Relaxed structures: TaMo

Films of TaMo with (010) faces were cut to different thicknesses. Each has the bulk's composition, and bare surfaces. Indices refer to the conventional cell of the ordered crystal (Cmmm). On the cubic axes of the simpler crystal in which Mo and Ta aren't told apart, (010) is of the type {110}. The in-plane lattice was held at the bulk's, and all atoms relaxed.

The (010) surface of TaMo (Cmmm), 6.9 Å film, relaxed in PBEsol (GPAW):
6
Lattice="4.436 0 0 0 3.197 0 0 0 17.6165" pbc="T T F"
Ta 2.218 0 6.484
Mo 0 1.598 6.626
Mo 0 0 8.808
Ta 2.218 1.598 8.808
Mo 0 1.598 10.991
Ta 2.218 0 11.133

The (010) surface of TaMo (Cmmm), 9.2 Å film, relaxed in PBEsol (GPAW):
8
Lattice="4.436 0 0 0 3.197 0 0 0 19.9247" pbc="T T F"
Ta 2.218 0 6.5
Mo 0 1.598 6.651
Mo 0 0 8.809
Ta 2.218 1.598 8.797
Ta 2.218 0 11.128
Mo 0 1.598 11.116
Mo 0 0 13.274
Ta 2.218 1.598 13.424

The (010) surface of TaMo (Cmmm), 11.5 Å film, relaxed in PBEsol (GPAW):
10
Lattice="4.436 0 0 0 3.197 0 0 0 22.233" pbc="T T F"
Ta 2.218 0 6.496
Mo 0 1.598 6.637
Mo 0 0 8.811
Ta 2.218 1.598 8.801
Ta 2.218 0 11.116
Mo 0 1.598 11.116
Mo 0 0 13.422
Ta 2.218 1.598 13.432
Mo 0 1.598 15.596
Ta 2.218 0 15.737

The (010) surface of TaMo (Cmmm), 13.8 Å film, relaxed in PBEsol (GPAW):
12
Lattice="4.436 0 0 0 3.197 0 0 0 24.5412" pbc="T T F"
Ta 2.218 0 6.504
Mo 0 1.598 6.653
Mo 0 0 8.809
Ta 2.218 1.598 8.806
Ta 2.218 0 11.125
Mo 0 1.598 11.125
Mo 0 0 13.416
Ta 2.218 1.598 13.416
Ta 2.218 0 15.736
Mo 0 1.598 15.732
Mo 0 0 17.889
Ta 2.218 1.598 18.037
